Relaxed structures: Ti2CuAl

Films of Ti2CuAl with (110) faces were cut to different thicknesses. Each has the bulk's composition, and bare surfaces. Indices refer to the conventional cell of the ordered crystal (Pmmm). On the tetragonal axes of the simpler crystal in which Al and Cu aren't told apart, (110) is of the type {101}. The in-plane lattice was held at the bulk's, and all atoms relaxed.

Ti2CuAl (Pmmm), relaxed in r2SCAN (VASP):
{"group": "Pmmm", "cell": {"a": 2.904, "b": 3.878, "c": 5.34}, "sites": [["Al", "1a", 0, 0, 0], ["Cu", "1c", 0, 0, 0.5], ["Ti", "2t", 0.5, 0.5, 0.2553]]}

Ti2CuAl (Pmmm), relaxed in rev-vdW-DF2 (CP2K):
{"group": "Pmmm", "cell": {"a": 2.905, "b": 3.921, "c": 5.31}, "sites": [["Al", "1a", 0, 0, 0], ["Cu", "1c", 0, 0, 0.5], ["Ti", "2t", 0.5, 0.5, 0.2547]]}

The (110) surface of Ti2CuAl (Pmmm), 4.6 Å film, relaxed in r2SCAN (VASP):
8
Lattice="5.3398 0 0 0 4.8451 0 0 0 15.3115" pbc="T T F"
Al 0 3.472 6.007
Cu 2.67 3.472 6.362
Ti 1.262 1.049 6.793
Ti 4.078 1.049 6.793
Ti 1.262 3.472 8.519
Ti 4.078 3.472 8.519
Cu 2.67 1.049 8.949
Al 0 1.049 9.304

The (110) surface of Ti2CuAl (Pmmm), 4.6 Å film, relaxed in PBEsol (VASP):
8
Lattice="5.2708 0 0 0 4.83 0 0 0 15.3115" pbc="T T F"
Al 0 3.461 6.006
Cu 2.635 3.461 6.335
Ti 1.256 1.046 6.821
Ti 4.014 1.046 6.821
Ti 1.256 3.461 8.491
Ti 4.014 3.461 8.491
Cu 2.635 1.046 8.976
Al 0 1.046 9.306

The (110) surface of Ti2CuAl (Pmmm), 4.6 Å film, relaxed in rev-vdW-DF2 (CP2K):
8
Lattice="5.3086 0 0 0 4.881 0 0 0 15.3115" pbc="T T F"
Al 0 3.498 5.993
Cu 2.654 3.498 6.32
Ti 1.257 1.057 6.8
Ti 4.052 1.057 6.8
Ti 1.257 3.498 8.511
Ti 4.052 3.498 8.511
Cu 2.654 1.057 8.991
Al 0 1.057 9.319

The (110) surface of Ti2CuAl (Pmmm), 6.9 Å film, relaxed in r2SCAN (VASP):
12
Lattice="5.3398 0 0 0 4.8451 0 0 0 17.623" pbc="T T F"
Al 0 3.085 6.343
Ti 1.326 0.681 6.529
Ti 4.014 0.681 6.529
Cu 2.67 3.092 6.643
Al 0 1.399 8.812
Cu 2.67 1.399 8.812
Ti 1.345 3.822 8.812
Ti 3.995 3.822 8.812
Cu 2.67 4.551 10.98
Ti 1.326 2.117 11.094
Ti 4.014 2.117 11.094
Al 0 4.558 11.28

The (110) surface of Ti2CuAl (Pmmm), 6.9 Å film, relaxed in PBEsol (VASP):
12
Lattice="5.2708 0 0 0 4.83 0 0 0 17.623" pbc="T T F"
Al 0 3.051 6.35
Ti 1.316 0.654 6.547
Ti 3.955 0.654 6.547
Cu 2.635 3.058 6.651
Al 0 1.395 8.812
Cu 2.635 1.395 8.812
Ti 1.331 3.81 8.812
Ti 3.94 3.81 8.812
Cu 2.635 4.561 10.972
Ti 1.316 2.135 11.076
Ti 3.955 2.135 11.076
Al 0 4.568 11.273

The (110) surface of Ti2CuAl (Pmmm), 6.9 Å film, relaxed in rev-vdW-DF2 (CP2K):
12
Lattice="5.3086 0 0 0 4.881 0 0 0 17.623" pbc="T T F"
Al 0 3.098 6.298
Ti 1.314 0.676 6.526
Ti 3.995 0.676 6.526
Cu 2.654 3.116 6.612
Al 0 1.409 8.812
Cu 2.654 1.409 8.812
Ti 1.334 3.85 8.812
Ti 3.974 3.85 8.812
Cu 2.654 4.584 11.011
Ti 1.314 2.142 11.097
Ti 3.995 2.142 11.097
Al 0 4.602 11.325

The (110) surface of Ti2CuAl (Pmmm), 9.2 Å film, relaxed in r2SCAN (VASP):
16
Lattice="5.3398 0 0 0 4.8451 0 0 0 19.9346" pbc="T T F"
Al 0 3.087 6.363
Ti 1.347 0.685 6.525
Ti 3.993 0.685 6.525
Cu 2.67 3.097 6.626
Al 0 1.422 8.789
Cu 2.67 1.418 8.783
Ti 1.358 3.852 8.813
Ti 3.982 3.852 8.813
Ti 1.358 2.069 11.122
Ti 3.982 2.069 11.122
Al 0 4.498 11.146
Cu 2.67 4.502 11.152
Cu 2.67 2.823 13.309
Ti 1.347 0.39 13.41
Ti 3.993 0.39 13.41
Al 0 2.833 13.571

The (110) surface of Ti2CuAl (Pmmm), 9.2 Å film, relaxed in PBEsol (VASP):
16
Lattice="5.2708 0 0 0 4.83 0 0 0 19.9346" pbc="T T F"
Al 0 3.047 6.381
Ti 1.339 0.649 6.547
Ti 3.932 0.649 6.547
Cu 2.635 3.057 6.647
Al 0 1.409 8.791
Cu 2.635 1.405 8.783
Ti 1.344 3.83 8.822
Ti 3.927 3.83 8.822
Ti 1.344 2.071 11.113
Ti 3.927 2.071 11.113
Al 0 4.493 11.144
Cu 2.635 4.497 11.151
Cu 2.635 2.844 13.288
Ti 1.339 0.423 13.388
Ti 3.932 0.423 13.388
Al 0 2.855 13.554

The (110) surface of Ti2CuAl (Pmmm), 9.2 Å film, relaxed in rev-vdW-DF2 (CP2K):
16
Lattice="5.3086 0 0 0 4.881 0 0 0 19.9346" pbc="T T F"
Al 0 3.095 6.296
Ti 1.325 0.673 6.521
Ti 3.984 0.673 6.521
Cu 2.654 3.112 6.593
Al 0 1.409 8.804
Cu 2.654 1.399 8.801
Ti 1.345 3.855 8.798
Ti 3.963 3.855 8.798
Ti 1.345 2.109 11.136
Ti 3.963 2.109 11.136
Al 0 4.555 11.13
Cu 2.654 4.565 11.133
Cu 2.654 2.852 13.341
Ti 1.325 0.41 13.413
Ti 3.984 0.41 13.413
Al 0 2.869 13.638
